Relaxed structures: Al5Sb4Bi

In Al5Sb4Bi, one Bi atom in 5 was replaced by Se, Sn or Te. All runs used one cell of 50 atoms, in which the atoms and the lattice relaxed.

Se substituting for Bi in Al5Sb4Bi (I-4m2), 1 in 5, relaxed in PBE:
{"group": "I-4", "cell": {"a": 9.881, "c": 31.34}, "sites": [["Al", "2a", 0, 0, 0], ["Al", "4e", 0, 0, 0.1978], ["Al", "4e", 0, 0, 0.3999], ["Al", "8g", 0.0957, 0.7019, 0.3025], ["Al", "8g", 0.0961, 0.6914, 0.6999], ["Al", "8g", 0.1002, 0.7002, 0.4998], ["Al", "8g", 0.1004, 0.7, 0.9015], ["Al", "8g", 0.1023, 0.7005, 0.0994], ["Bi", "8g", 0.1059, 0.2, 0.2494], ["Sb", "4f", 0, 0.5, 0.1483], ["Sb", "4f", 0, 0.5, 0.5492], ["Sb", "8g", 0.0977, 0.2029, 0.8508], ["Sb", "8g", 0.0985, 0.1999, 0.0498], ["Sb", "8g", 0.0993, 0.1991, 0.4502], ["Sb", "8g", 0.0993, 0.2031, 0.6494], ["Se", "2d", 0, 0.5, 0.75]]}

Sn substituting for Bi in Al5Sb4Bi (I-4m2), 1 in 5, relaxed in PBE:
{"group": "I-4", "cell": {"a": 9.883, "c": 31.374}, "sites": [["Al", "2a", 0, 0, 0], ["Al", "4e", 0, 0, 0.1974], ["Al", "4e", 0, 0, 0.4012], ["Al", "8g", 0.0961, 0.6925, 0.6989], ["Al", "8g", 0.0998, 0.6997, 0.5001], ["Al", "8g", 0.1001, 0.7002, 0.0988], ["Al", "8g", 0.1001, 0.7005, 0.9009], ["Al", "8g", 0.1014, 0.7, 0.3023], ["Bi", "8g", 0.1009, 0.1988, 0.2506], ["Sb", "4f", 0, 0.5, 0.1484], ["Sb", "4f", 0, 0.5, 0.5496], ["Sb", "8g", 0.0989, 0.2001, 0.6484], ["Sb", "8g", 0.1, 0.2, 0.4506], ["Sb", "8g", 0.1001, 0.2001, 0.0494], ["Sb", "8g", 0.101, 0.2008, 0.8515], ["Sn", "2d", 0, 0.5, 0.75]]}

Te substituting for Bi in Al5Sb4Bi (I-4m2), 1 in 5, relaxed in PBE:
{"group": "I-4", "cell": {"a": 9.915, "c": 31.436}, "sites": [["Al", "2a", 0, 0, 0], ["Al", "4e", 0, 0, 0.1976], ["Al", "4e", 0, 0, 0.401], ["Al", "8g", 0.0971, 0.7008, 0.3027], ["Al", "8g", 0.1001, 0.6998, 0.9018], ["Al", "8g", 0.1002, 0.7002, 0.4999], ["Al", "8g", 0.1009, 0.6999, 0.0988], ["Al", "8g", 0.1014, 0.7022, 0.6971], ["Bi", "8g", 0.102, 0.2008, 0.2493], ["Sb", "4f", 0, 0.5, 0.148], ["Sb", "4f", 0, 0.5, 0.5491], ["Sb", "8g", 0.0983, 0.2004, 0.8518], ["Sb", "8g", 0.0992, 0.1999, 0.0494], ["Sb", "8g", 0.0997, 0.1996, 0.4505], ["Sb", "8g", 0.1008, 0.2011, 0.6483], ["Te", "2d", 0, 0.5, 0.75]]}
